YInSe2 (R3m)

The starting structure is a calculated one from the Alexandria database (agm005107214).

We optimised the atoms and lattice with plane-wave HSE06 in our DFT code, keeping the symmetry. We then ran TASK (GPAW) on the result. For comparison we relaxed it with r2SCAN (our DFT code) and the machine-learned potential SevenNet-l3i5.

Computing times, on virtual CPUs of a shared Intel Xeon server
Method | k-points | One run
HSE06 (our DFT code) | 10×10×10 | 1.7 min on 12 CPUs
HSE06 (VASP) | 4×4×4 | not given
r2SCAN (our DFT code) | 11×11×11 | 3 min on 1 CPU
TASK (GPAW) | 11×11×11 | not given
HISS (our DFT code) | 6×6×6 | 92 s on 2 CPUs
SevenNet-l3i5 | n/a | under 1 s on 1 CPU
One run is the wall time to compute the 4-atom cell from scratch, at fixed geometry with those k-points, plus any analysis of its bands, orbitals and charges, which differs between methods. Semilocal runs correct the energies, forces and stresses of HSE06 (VASP) for a coarse k-mesh, and a single run's time leaves them out.

TASK is a meta-GGA for band gaps, whose exchange depends strongly on the kinetic energy density, with LDA correlation.

Trigonal, R3m (No. 160, hexagonal axes), with a = 4.121 Å, c = 23.572 Å
Se 3a (0, 0, 0.4008), 3a (0, 0, 0.5977)
Y 3a (0, 0, 0)
In 3a (0, 0, 0.1697)

Y has 6 Se at 2.86 to 2.88 Å; In has 6 Se at 3.26 to 3.39 Å.

At 0 K, PBEsol in our DFT code finds no imaginary vibration at the zone centre, though r2SCAN finds a vibration that is very soft or unstable.

Property | Method and value
Band gap (eV) | HSE06 gives 1.13, r2SCAN gives 0.86, TASK gives 1.51
Formation energy (eV/atom) | HSE06 gives −1.465, r2SCAN gives −1.497, SevenNet-l3i5 gives −1.266
Volume per atom (Å³) | HSE06 gives 28.90, r2SCAN gives 28.84, SevenNet-l3i5 gives 29.81
Bulk modulus (GPa) | SevenNet-l3i5 gives 30
Harmonic-mean electron mass (m_e) | r2SCAN gives 0.488
Harmonic-mean hole mass (m_e) | r2SCAN gives 0.26
Shear modulus (GPa) | SevenNet-l3i5 gives 11
Debye temperature from elasticity (K) | SevenNet-l3i5 gives 159
Highest TO phonon at Γ (cm⁻¹) | r2SCAN gives 197, SevenNet-l3i5 gives 158

In HSE06 the gap is indirect; the valence edge is mainly Se p and In s; the conduction edge is mainly Y d and In p. PBEsol in our DFT code disagrees on the band gap, giving 0.22 eV.